Relaxed structures: In2Ga2P3As

A uniaxial stress strained In2Ga2P3As along [100]. Positive strain is tensile. Indices refer to the conventional cell of the ordered crystal (Pmm2). On the tetragonal axes of the simpler crystal in which P and As aren't told apart, [100] is of the type <100>. The atoms and the rest of the lattice relaxed, so that the only stress is the imposed one.

In2Ga2P3As (Pmm2), -2% uniaxial strain along [100], relaxed in PBEsol (VASP):
{"group": "Pmm2", "cell": {"a": 3.939, "b": 8.072, "c": 5.796}, "sites": [["As", "1b", 0, 0.5, 0.227], ["Ga", "2g", 0, 0.243, 0.9973], ["In", "1c", 0.5, 0, 0.4978], ["In", "1d", 0.5, 0.5, 0.5152], ["P", "1a", 0, 0, 0.2274], ["P", "2h", 0.5, 0.2458, 0.769]]}

In2Ga2P3As (Pmm2), -1% uniaxial strain along [100], relaxed in PBEsol (VASP):
{"group": "Pmm2", "cell": {"a": 3.98, "b": 8.07, "c": 5.769}, "sites": [["As", "1b", 0, 0.5, 0.2278], ["Ga", "2g", 0, 0.243, 0.9966], ["In", "1c", 0.5, 0, 0.4969], ["In", "1d", 0.5, 0.5, 0.5144], ["P", "1a", 0, 0, 0.2282], ["P", "2h", 0.5, 0.2458, 0.7697]]}

In2Ga2P3As (Pmm2), +1% uniaxial strain along [100], relaxed in PBEsol (VASP):
{"group": "Pmm2", "cell": {"a": 4.06, "b": 8.067, "c": 5.713}, "sites": [["As", "1b", 0, 0.5, 0.2294], ["Ga", "2g", 0, 0.243, 0.9953], ["In", "1c", 0.5, 0, 0.495], ["In", "1d", 0.5, 0.5, 0.5127], ["P", "1a", 0, 0, 0.2298], ["P", "2h", 0.5, 0.2457, 0.7712]]}

In2Ga2P3As (Pmm2), +2% uniaxial strain along [100], relaxed in PBEsol (VASP):
{"group": "Pmm2", "cell": {"a": 4.1, "b": 8.066, "c": 5.684}, "sites": [["As", "1b", 0, 0.5, 0.2302], ["Ga", "2g", 0, 0.243, 0.9947], ["In", "1c", 0.5, 0, 0.4941], ["In", "1d", 0.5, 0.5, 0.5119], ["P", "1a", 0, 0, 0.2305], ["P", "2h", 0.5, 0.2457, 0.7719]]}

In2Ga2P3As (Pmm2), +2% uniaxial strain along [100], other dimensions held, relaxed in PBEsol (VASP):
{"group": "Pmm2", "cell": {"a": 4.1, "b": 8.068, "c": 5.741}, "sites": [["As", "1b", 0, 0.5, 0.2305], ["Ga", "2g", 0, 0.243, 0.9948], ["In", "1c", 0.5, 0, 0.4942], ["In", "1d", 0.5, 0.5, 0.5119], ["P", "1a", 0, 0, 0.2305], ["P", "2h", 0.5, 0.2457, 0.7716]]}
